Computed properties of CdGeO2I2 (Pmm2)

This crystal was built from CdGeO2Cl2 (Pmm2; itself made from AlOCl by substitution) by replacing Cl by I.

PBE+D3(BJ): plane-wave DFT (Quantum ESPRESSO), gave the structure

Computing times, on virtual CPUs of a shared server
Method | k-points | One run
PBE+D3(BJ) (Quantum ESPRESSO) | 10×9×4 | 1.7 min on 6 CPUs
One run is the wall time to compute the 6-atom cell from scratch, at fixed geometry with those k-points, plus any analysis of its bands, orbitals and charges, which differs between methods.

A machine-learned potential finds that this structure, once disturbed, distorts and gains at least 183 meV per atom. The density of states is a broadened average over interpolated bands, and can be 20% or more from the value at the Fermi level itself. The formation energy's elemental references include the I2 molecule.

The crystal is orthorhombic (Pmm2). Its primitive cell in POSCAR format:
CdGeO2I2
1.0
3.6493 0 0
0 3.7724 0
0 0 9.5704
O I Ge Cd
2 2 1 1
Direct
0.5 0.5 0.9413
0 0 0.0038
0 0 0.6783
0.5 0.5 0.3533
0.5 0 0.8981
0 0.5 0.1251

Formation energy (eV/atom): PBE+D3(BJ) gives −0.899
Volume per atom (Å³): PBE+D3(BJ) gives 21.96
Density of states at E_F (states/eV per atom): PBE+D3(BJ) gives 0.23

It has no band gap in PBE+D3(BJ), and the states at the Fermi level are mainly I p.